TiAuZn2 (F-43m)

This crystal was built from TiPdZn2 (F-43m) by replacing Pd by Au.

Method
Structure relaxed by r2SCAN in our DFT code. Relaxed separately: PBEsol (our DFT code).

Computing times, on virtual CPUs of a shared AMD EPYC server
Method | k-points | One run
r2SCAN (our DFT code) | 10×10×10 | 28 s on 1 CPU
PBEsol (our DFT code) | 10×10×10 | 18 s on 1 CPU
LAK (VASP) | 10×10×10 | not given
SCAN+rVV10 (VASP) | 10×10×10 | not given
HSE06 (our DFT code) | 8×8×8 | 70 s on 4 CPUs
HSE12 (our DFT code) | 8×8×8 | 70 s on 4 CPUs
PBEsol+DMFT (w2dynamics) | 16×16×16 | not given
One run is the wall time to compute the 4-atom cell from scratch, at fixed geometry with those k-points, plus any analysis of its bands, orbitals and charges, which differs between methods. DMFT's k-points and times are for primitive cells, which can have fewer atoms, and one run covers its bands and all the iterations of its loop.

The plasma energy is the unscreened one, from the bands' slopes on the Fermi surface, which was sampled on a fine grid of its own, and not on the k-mesh. It is not the plasmon's energy, which is shifted by transitions between bands. Among metals that have been measured, Drude fits to optical data mostly come within 10% of such values for simple and noble metals. They are up to about 40% lower for transition metals and their compounds, and lower still for strongly correlated ones. Spin-orbit coupling can matter with Au: in tests on metals with 5d elements, it lowered the plasma energy by 5% typically and 17% at most. The resistivity is only the part that phonons cause in a perfect, ordered crystal, by the Boltzmann equation with harmonic phonons and no thermal expansion. In tests, half of 74 compounds measured 1.1 to 2 times r2SCAN's value, or 1.2 to 2.1 times PBEsol's, in part from their defects. A quarter measured more, carbides often several times as much, and a few about a third less than was computed. Spin-orbit coupling is left out, and can matter with Au: in tests with Ta, W, Re, Ir and Pt, leaving it out put the resistivity 4 to 36% low.

Structure
{"space_group": "F-43m (No. 216)", "abc_angstrom": [6.261, 6.261, 6.261], "angles": [90, 90, 90], "sites": [["Ti", "4a", 0, 0, 0], ["Zn", "4b", 0, 0, 0.5], ["Zn", "4d", 0.25, 0.25, 0.75], ["Au", "4c", 0.25, 0.25, 0.25]]}

Properties
Method | Formation energy (eV/atom) | Volume per atom (Å³) | Resistivity from phonons at 300 K (mean over directions), in μΩ cm | Drude plasma energy (mean over directions), in eV
r2SCAN | −0.280 | 15.34 | 39.4 | 4.38
PBEsol | −0.285 | 15.07 | 36.6 | 4.30

It has no band gap in r2SCAN, and the states at the Fermi level are mainly Ti d. It has none in HSE06 or HSE12 either. Dynamical mean-field theory (PBEsol+DMFT in w2dynamics; U = 3.7 eV and J = 0.57 eV on Ti d) describes the paramagnet at 600 K. Such results depend on U and J. The paramagnet is a Fermi liquid. It has a mass enhancement of 1.2 and no large unscreened d moment.

Stability
At 0 K, r2SCAN finds no imaginary vibration in a supercell of 256 atoms.